Relaxed structures: LaZnC

In LaZnC, one Zn atom in 8 was replaced by Mg, Ga or Au. All runs used one cell of 24 atoms, in which the atoms and the lattice relaxed.

LaZnC (C2/m), relaxed in r2SCAN:
{"group": "C2/m", "cell": {"a": 7.736, "b": 4.01, "c": 8.126, "beta": 104.39}, "sites": [["C", "4i", 0.0842, 0.5, 0.5411], ["La", "4i", 0.0876, 0, 0.302], ["Zn", "4i", 0.1605, 0.5, 0.9986]]}

LaZnC (C2/m), relaxed in PBEsol:
{"group": "C2/m", "cell": {"a": 7.749, "b": 3.948, "c": 7.859, "beta": 104.38}, "sites": [["C", "4i", 0.0851, 0.5, 0.5424], ["La", "4i", 0.0892, 0, 0.3028], ["Zn", "4i", 0.1582, 0.5, 0.9927]]}

Mg substituting for Zn in LaZnC (C2/m), 1 in 8, relaxed in r2SCAN:
24
Lattice="0 -8.0175 0 -7.8091 4.0088 0.0315 2.0382 4.0088 -7.9745" pbc="T T T"
Zn 0.774 -2.026 -7.964
Zn 0.774 2.026 -7.964
Mg -3.214 0 -7.906
La -1.741 -2.028 -5.524
La -5.747 0 -5.502
La -1.741 2.028 -5.524
La -5.703 4.009 -5.464
C -3.451 0 -4.384
C 0.461 -2.003 -4.265
C 0.461 2.003 -4.265
C -3.46 4.009 -4.284
C -2.304 -4.009 -3.672
C -2.316 0 -3.721
C -6.195 -2.006 -3.611
C -6.195 2.006 -3.611
La -0.086 -4.009 -2.441
La -3.938 -1.967 -2.444
La -0.127 0 -2.426
La -3.938 1.967 -2.444
Zn -2.592 -4.009 -0.008
Zn -6.644 -1.815 0.027
Zn -5.078 0 0.02
Zn -2.647 0 0.008
Zn -6.644 1.815 0.027

Mg substituting for Zn in LaZnC (C2/m), 1 in 8, relaxed in PBEsol:
24
Lattice="0 -7.8871 0 -7.8363 3.9435 -0.0252 1.9886 3.9435 -7.675" pbc="T T T"
Zn 0.73 -1.991 -7.621
Mg -3.278 0 -7.567
Zn 0.73 1.991 -7.621
Zn -3.097 3.944 -7.609
La -1.758 -2 -5.332
La -5.806 0 -5.333
La -1.758 2 -5.332
La -5.746 3.944 -5.313
C -3.49 0 -4.286
C -3.511 3.944 -4.171
C 0.432 -1.967 -4.115
C 0.432 1.967 -4.115
C -2.348 0 -3.603
C -2.347 -3.944 -3.547
C -6.242 -1.979 -3.504
C -6.242 1.979 -3.504
La -0.133 -3.944 -2.363
La -3.988 -1.931 -2.387
La -3.988 1.931 -2.387
La -0.16 0 -2.337
Zn -2.615 -3.944 -0.086
Zn -6.663 -1.783 -0.106
Zn -2.659 0 -0.059
Zn -6.663 1.783 -0.106

Ga substituting for Zn in LaZnC (C2/m), 1 in 8, relaxed in r2SCAN:
24
Lattice="0 -8.0364 0 -7.7377 4.0182 0.0215 2.0094 4.0182 -7.8661" pbc="T T T"
Zn 0.765 -2 -7.851
Zn 0.765 2 -7.851
Zn -3.108 4.018 -7.844
La -1.803 -2.003 -5.48
La -5.615 0 -5.473
La -1.803 2.003 -5.48
La -5.683 4.018 -5.489
C 0.431 -2.018 -4.263
C 0.431 2.018 -4.263
C -3.447 4.018 -4.265
C -3.412 0 -4.204
C -2.315 -4.018 -3.609
C -6.169 -1.996 -3.597
C -2.27 0 -3.572
C -6.169 1.996 -3.597
La -0.094 -4.018 -2.362
La -3.944 -2.017 -2.363
La -0.021 0 -2.373
La -3.944 2.017 -2.363
Ga -5.1 -4.018 -0.007
Zn -2.639 -4.018 0.007
Zn -6.497 -2.02 0.015
Zn -2.611 0 0
Zn -6.497 2.02 0.015

Ga substituting for Zn in LaZnC (C2/m), 1 in 8, relaxed in PBEsol:
24
Lattice="0 -7.9088 0 -7.7449 3.9544 -0.0112 1.9788 3.9544 -7.6207" pbc="T T T"
Zn 0.736 -1.968 -7.57
Ga -3.128 0 -7.609
Zn 0.736 1.968 -7.57
Zn -3.136 3.954 -7.57
La -1.816 -1.971 -5.311
La -5.635 0 -5.319
La -1.816 1.971 -5.311
La -5.701 3.954 -5.337
C -3.474 3.954 -4.156
C 0.412 -1.987 -4.143
C -3.439 0 -4.1
C 0.412 1.987 -4.143
C -2.325 -3.954 -3.5
C -6.183 -1.963 -3.506
C -2.282 0 -3.467
C -6.183 1.963 -3.506
La -0.111 -3.954 -2.302
La -3.965 -1.983 -2.319
La -0.041 0 -2.313
La -3.965 1.983 -2.319
Zn -6.511 -1.986 -0.057
Zn -2.62 0 -0.054
Zn -6.511 1.986 -0.057
Zn -2.648 -3.954 -0.046

Au substituting for Zn in LaZnC (C2/m), 1 in 8, relaxed in r2SCAN:
24
Lattice="0 -8.0754 0 -7.7752 4.0377 0.0088 2.0071 4.0377 -7.7765" pbc="T T T"
Zn 0.754 -2.059 -7.756
Zn 0.754 2.059 -7.756
Zn -3.11 4.038 -7.759
Au -3.099 0 -7.748
La -1.808 -2.015 -5.443
La -5.69 0 -5.443
La -1.808 2.015 -5.443
La -5.684 4.038 -5.418
C 0.425 -2.017 -4.219
C -3.469 0 -4.185
C 0.425 2.017 -4.219
C -3.453 4.038 -4.193
C -2.311 -4.038 -3.554
C -6.212 -2.027 -3.563
C -2.323 0 -3.553
C -6.212 2.027 -3.563
La -0.065 -4.038 -2.362
La -3.982 -2.03 -2.32
La -0.091 0 -2.337
La -3.982 2.03 -2.32
Zn -2.522 -4.038 -0.03
Zn -6.554 -1.959 -0.006
Zn -2.647 0 -0.016
Zn -6.554 1.959 -0.006

Au substituting for Zn in LaZnC (C2/m), 1 in 8, relaxed in PBEsol:
24
Lattice="0 -7.9734 0 -7.7744 3.9867 -0.024 1.9744 3.9867 -7.5134" pbc="T T T"
Zn 0.723 -2.037 -7.458
Au -3.129 0 -7.47
Zn 0.723 2.037 -7.458
Zn -3.141 3.987 -7.478
La -1.829 -1.985 -5.262
La -5.693 0 -5.28
La -1.829 1.985 -5.262
La -5.704 3.987 -5.267
C 0.405 -1.992 -4.095
C -3.486 0 -4.052
C 0.405 1.992 -4.095
C -3.474 3.987 -4.095
C -6.219 -1.998 -3.466
C -6.219 1.998 -3.466
C -2.326 -3.987 -3.439
C -2.328 0 -3.418
La -0.086 -3.987 -2.29
La -3.997 -2.011 -2.267
La -0.091 0 -2.268
La -3.997 2.011 -2.267
Zn -2.535 -3.987 -0.072
Zn -6.558 -1.936 -0.076
Zn -2.655 0 -0.069
Zn -6.558 1.936 -0.076
